Relaxed structures: YAgS2

In YAgS2, a fraction x of the Y atoms was replaced by Sc. Every composition used one cell of 12 atoms with 3 of these sites, and the atoms and the lattice relaxed.

YAgS2 (P3m1), relaxed in HSE06 (our DFT code):
{"group": "P3m1", "cell": {"a": 4.032, "c": 6.676}, "sites": [["Ag", "1a", 0, 0, 0.9944], ["S", "1a", 0, 0, 0.6232], ["S", "1c", "2/3", "1/3", 0.187], ["Y", "1b", "1/3", "2/3", 0.4192]]}

YAgS2 (P3m1), relaxed in SCAN+rVV10 (VASP):
{"group": "P3m1", "cell": {"a": 4.018, "c": 6.56}, "sites": [["Ag", "1a", 0, 0, 0.0015], ["S", "1a", 0, 0, 0.3735], ["S", "1b", "1/3", "2/3", 0.8189], ["Y", "1c", "2/3", "1/3", 0.5823]]}

Y2ScAg3S6 (P31m), relaxed in PBEsol (our DFT code):
{"group": "P31m", "cell": {"a": 6.799, "c": 6.454}, "sites": [["Ag", "3c", 0, 0.6505, 0.9992], ["S", "3c", 0, 0.3211, 0.1826], ["S", "3c", 0, 0.6825, 0.6247], ["Sc", "1a", 0, 0, 0.4199], ["Y", "2b", "1/3", "2/3", 0.416]]}

Y2ScAg3S6 (P31m), relaxed in r2SCAN (our DFT code):
{"group": "P31m", "cell": {"a": 6.843, "c": 6.66}, "sites": [["Ag", "3c", 0, 0.3502, 0.0099], ["S", "3c", 0, 0.3178, 0.3768], ["S", "3c", 0, 0.6788, 0.8099], ["Sc", "1a", 0, 0, 0.5769], ["Y", "2b", "1/3", "2/3", 0.581]]}

Y2ScAg3S6 (P31m), relaxed in SCAN+rVV10 (VASP):
{"group": "P31m", "cell": {"a": 6.807, "c": 6.61}, "sites": [["Ag", "3c", 0, 0.3541, 0.0094], ["S", "3c", 0, 0.3196, 0.3747], ["S", "3c", 0, 0.6806, 0.8121], ["Sc", "1a", 0, 0, 0.5719], ["Y", "2b", "1/3", "2/3", 0.584]]}

YSc2Ag3S6 (P31m), relaxed in PBEsol (our DFT code):
{"group": "P31m", "cell": {"a": 6.63, "c": 6.532}, "sites": [["Ag", "3c", 0, 0.7269, 0.0148], ["S", "3c", 0, 0.3549, 0.8074], ["S", "3c", 0, 0.6491, 0.375], ["Sc", "2b", "1/3", "2/3", 0.5776], ["Y", "1a", 0, 0, 0.5818]]}

YSc2Ag3S6 (P31m), relaxed in r2SCAN (our DFT code):
{"group": "P31m", "cell": {"a": 6.685, "c": 6.707}, "sites": [["Ag", "3c", 0, 0.2783, 0.0206], ["S", "3c", 0, 0.3514, 0.377], ["S", "3c", 0, 0.6495, 0.8014], ["Sc", "2b", "1/3", "2/3", 0.5771], ["Y", "1a", 0, 0, 0.5774]]}

YSc2Ag3S6 (P31m), relaxed in SCAN+rVV10 (VASP):
{"group": "P31m", "cell": {"a": 6.663, "c": 6.639}, "sites": [["Ag", "3c", 0, 0.2719, 0.0203], ["S", "3c", 0, 0.3525, 0.3749], ["S", "3c", 0, 0.6488, 0.8032], ["Sc", "2b", "1/3", "2/3", 0.5784], ["Y", "1a", 0, 0, 0.5764]]}

ScAgS2 (P3m1), relaxed in SCAN+rVV10 (VASP):
{"group": "P3m1", "cell": {"a": 3.764, "c": 6.706}, "sites": [["Ag", "1a", 0, 0, 0.9789], ["S", "1a", 0, 0, 0.6206], ["S", "1c", "2/3", "1/3", 0.2024], ["Sc", "1b", "1/3", "2/3", 0.4219]]}
